Relaxed structures: Hf2CoGe2

Films of Hf2CoGe2 with (100) faces were cut to different thicknesses. Each has the bulk's composition, and bare surfaces. Indices refer to the conventional cell of the ordered crystal (P4/mbm). The in-plane lattice was held at the bulk's, and all atoms relaxed.

Hf2CoGe2 (P4/mbm), relaxed in PBEsol:
{"group": "P4/mbm", "cell": {"a": 6.202, "c": 4.163}, "sites": [["Co", "2b", 0, 0, 0.5], ["Ge", "4h", 0.1427, 0.3573, 0.5], ["Hf", "4g", 0.1693, 0.6693, 0]]}

Hf2CoGe2 (P4/mbm), relaxed in r2SCAN+rVV10:
{"group": "P4/mbm", "cell": {"a": 6.214, "c": 4.173}, "sites": [["Co", "2b", 0, 0, 0.5], ["Ge", "4h", 0.1419, 0.3581, 0.5], ["Hf", "4g", 0.1699, 0.6699, 0]]}

The (100) surface of Hf2CoGe2 (P4/mbm), 6.2 Å film, relaxed in r2SCAN:
10
Lattice="6.2339 0.0002 0 -0.0001 4.185 0 0 0 18.2011" pbc="T T F"
Ge 1.667 2.093 6.343
Hf 3.681 0 6.692
Ge 5.631 2.093 7.862
Co 3.303 2.093 8.069
Hf 1.299 0 8.529
Hf 4.416 0 9.672
Co 0.186 2.093 10.131
Ge 2.514 2.093 10.339
Hf 0.564 0 11.51
Ge 4.784 2.093 11.858

The (100) surface of Hf2CoGe2 (P4/mbm), 6.2 Å film, relaxed in PBEsol:
10
Lattice="6.2019 0.0002 0 -0.0001 4.1634 0 0 0 18.2011" pbc="T T F"
Ge 1.648 2.082 6.366
Hf 3.678 0 6.724
Ge 5.603 2.082 7.856
Co 3.279 2.082 8.086
Hf 1.295 0 8.532
Hf 4.396 0 9.669
Co 0.177 2.082 10.115
Ge 2.501 2.082 10.345
Hf 0.577 0 11.477
Ge 4.749 2.082 11.836

The (100) surface of Hf2CoGe2 (P4/mbm), 6.2 Å film, relaxed in r2SCAN+rVV10:
10
Lattice="6.2145 0.0002 0 -0.0001 4.1732 0 0 0 18.2011" pbc="T T F"
Ge 1.655 2.087 6.344
Hf 3.685 0 6.697
Ge 5.611 2.087 7.865
Co 3.285 2.087 8.069
Hf 1.297 0 8.528
Hf 4.404 0 9.673
Co 0.178 2.087 10.132
Ge 2.504 2.087 10.336
Hf 0.578 0 11.504
Ge 4.763 2.087 11.857

The (100) surface of Hf2CoGe2 (P4/mbm), 9.3 Å film, relaxed in r2SCAN:
15
Lattice="6.2339 0.0002 0 -0.0001 4.185 0 0 0 21.302" pbc="T T F"
Ge 1.184 2.093 6.332
Hf 4.401 0.001 6.745
Co 3.226 2.093 7.65
Hf 1.27 0 8.265
Ge 5.567 2.093 8.259
Hf 4.401 0.001 9.701
Ge 2.23 2.093 9.759
Co 6.233 2.093 10.651
Ge 4.002 2.093 11.543
Hf 1.831 0 11.601
Hf 4.962 0.001 13.037
Ge 0.665 2.093 13.043
Co 3.006 2.093 13.652
Hf 1.831 0 14.557
Ge 5.048 2.093 14.97

The (100) surface of Hf2CoGe2 (P4/mbm), 9.3 Å film, relaxed in PBEsol:
15
Lattice="6.2019 0.0002 0 -0.0001 4.1634 0 0 0 21.302" pbc="T T F"
Ge 1.167 2.082 6.359
Hf 4.397 0.001 6.765
Co 3.21 2.082 7.663
Hf 1.255 0 8.288
Ge 5.54 2.082 8.286
Hf 4.368 0.001 9.705
Ge 2.215 2.082 9.763
Co 6.201 2.082 10.651
Ge 3.985 2.082 11.539
Hf 1.832 0 11.597
Hf 4.945 0.001 13.014
Ge 0.66 2.082 13.016
Co 2.99 2.082 13.639
Hf 1.803 0 14.537
Ge 5.033 2.082 14.943

The (100) surface of Hf2CoGe2 (P4/mbm), 9.3 Å film, relaxed in r2SCAN+rVV10:
15
Lattice="6.2145 0.0002 0 -0.0001 4.1732 0 0 0 21.302" pbc="T T F"
Ge 1.168 2.087 6.342
Hf 4.399 0.001 6.747
Co 3.214 2.087 7.655
Hf 1.266 0 8.274
Ge 5.548 2.087 8.269
Hf 4.384 0.001 9.703
Ge 2.224 2.087 9.761
Co 6.214 2.087 10.651
Ge 3.988 2.087 11.541
Hf 1.828 0 11.599
Hf 4.947 0.001 13.028
Ge 0.664 2.087 13.033
Co 2.999 2.087 13.647
Hf 1.814 0 14.555
Ge 5.045 2.087 14.96

The (100) surface of Hf2CoGe2 (P4/mbm), 12.4 Å film, relaxed in r2SCAN:
20
Lattice="6.2339 0.0002 0 -0.0001 4.185 0 0 0 24.403" pbc="T T F"
Ge 1.162 2.093 6.324
Hf 4.377 0.001 6.717
Co 3.218 2.093 7.639
Hf 1.245 0.001 8.244
Ge 5.556 2.093 8.226
Hf 4.382 0.001 9.652
Ge 2.195 2.093 9.739
Co 6.198 2.093 10.627
Ge 3.955 2.093 11.542
Hf 1.987 0.001 11.626
Hf 5.104 0.001 12.777
Ge 0.838 2.093 12.861
Co 3.081 2.093 13.776
Ge 5.312 2.093 14.664
Hf 1.265 0.001 14.751
Hf 4.362 0.001 16.159
Ge 2.439 2.093 16.177
Co 0.101 2.093 16.764
Hf 1.26 0.001 17.686
Ge 4.279 2.093 18.079

The (100) surface of Hf2CoGe2 (P4/mbm), 12.4 Å film, relaxed in PBEsol:
20
Lattice="6.2019 0.0002 0 -0.0001 4.1634 0 0 0 24.403" pbc="T T F"
Ge 1.148 2.082 6.357
Hf 4.374 0.001 6.746
Co 3.198 2.082 7.66
Hf 1.232 0.001 8.278
Ge 5.528 2.082 8.262
Hf 4.354 0.001 9.669
Ge 2.179 2.082 9.754
Co 6.162 2.082 10.634
Ge 3.938 2.082 11.55
Hf 1.986 0.001 11.63
Hf 5.087 0.001 12.773
Ge 0.837 2.082 12.853
Co 3.061 2.082 13.769
Ge 5.28 2.082 14.649
Hf 1.253 0.001 14.734
Hf 4.333 0.001 16.125
Ge 2.427 2.082 16.141
Co 0.097 2.082 16.743
Hf 1.273 0.001 17.657
Ge 4.249 2.082 18.046

The (100) surface of Hf2CoGe2 (P4/mbm), 12.4 Å film, relaxed in r2SCAN+rVV10:
20
Lattice="6.2145 0.0002 0 -0.0001 4.1732 0 0 0 24.403" pbc="T T F"
Ge 1.15 2.087 6.336
Hf 4.375 0.001 6.723
Co 3.206 2.087 7.648
Ge 5.537 2.087 8.241
Hf 1.241 0.001 8.261
Hf 4.366 0.001 9.659
Ge 2.191 2.087 9.746
Co 6.179 2.087 10.63
Ge 3.943 2.087 11.544
Hf 1.98 0.001 11.626
Hf 5.088 0.001 12.777
Ge 0.836 2.087 12.859
Co 3.072 2.087 13.773
Hf 1.259 0.001 14.744
Ge 5.298 2.087 14.657
Hf 4.349 0.001 16.142
Ge 2.43 2.087 16.162
Co 0.099 2.087 16.755
Hf 1.268 0.001 17.68
Ge 4.257 2.087 18.067
